Relaxed structures: Sn3S5Se

One point defect at a time was put into Sn3S5Se: Se-on-S antisite (site 1 of 5); S vacancy (site 2 of 5). The perfect cell has 36 atoms. Its lattice was held, and the atoms relaxed.

A neutral Se-on-S antisite (site 1 of 5) in Sn3S5Se (P3m1), 36-atom cell, relaxed in PBE+D3(BJ) (VASP):
{"group": "P3m1", "cell": {"a": 7.393, "c": 17.508}, "sites": [["S", "1a", 0, 0, 0.4141], ["S", "1a", 0, 0, 0.7565], ["S", "1c", "2/3", "1/3", 0.2465], ["S", "1c", "2/3", "1/3", 0.9151], ["S", "3d", 0.0002, 0.5001, 0.7565], ["S", "3d", 0.1667, 0.3334, 0.9156], ["S", "3d", 0.1675, 0.3349, 0.247], ["S", "3d", 0.5003, 0.0005, 0.083], ["S", "3d", 0.5005, 0.001, 0.4146], ["Se", "1a", 0, 0, 0.0923], ["Se", "1c", "2/3", "1/3", 0.5793], ["Se", "3d", 0.1666, 0.3333, 0.5792], ["Sn", "1b", "1/3", "2/3", 0.3315], ["Sn", "1b", "1/3", "2/3", 0.6723], ["Sn", "1b", "1/3", "2/3", 0.9996], ["Sn", "3d", 0.3333, 0.1667, 0.6724], ["Sn", "3d", 0.3335, 0.1668, 0.3303], ["Sn", "3d", 0.335, 0.1675, 0.9991]]}

A neutral S vacancy (site 2 of 5) in Sn3S5Se (P3m1), 36-atom cell, relaxed in PBE+D3(BJ) (VASP):
35
Lattice="7.3925 0 0 -3.6963 6.4021 0 0 0 17.5077" pbc="T T T"
Sn 0.088 2.077 0.04
Sn -1.758 5.278 0.039
Sn 1.937 5.28 0.04
Sn 3.792 2.074 0.08
S 1.93 1 1.536
S 5.67 0.99 1.512
S 0.081 4.217 1.504
S 3.791 4.224 1.536
S 3.97 0.039 4.263
S 5.643 2.938 4.263
S 1.756 3.249 4.35
Sn -2.108 5.48 5.135
Sn 3.627 2.169 5.752
Sn -0.082 2.357 6.021
Sn 1.609 5.288 6.021
S 1.733 1.112 7.162
S 3.596 4.338 7.162
S -0.407 4.498 7.223
S 5.476 1.102 7.316
Se 1.793 3.228 10.147
Se 3.644 0.028 10.159
Se 7.36 0.014 10.155
Se 5.49 3.225 10.159
Sn -0.04 2.151 11.782
Sn 3.651 2.155 11.788
Sn -1.889 5.354 11.8
Sn 1.809 5.354 11.782
S 1.814 1.088 13.266
S 5.514 1.08 13.258
S -0.034 4.283 13.268
S 3.657 4.28 13.266
S -1.779 3.142 16.092
S 1.945 3.14 16.105
S -3.602 6.343 16.081
S 0.082 6.364 16.092
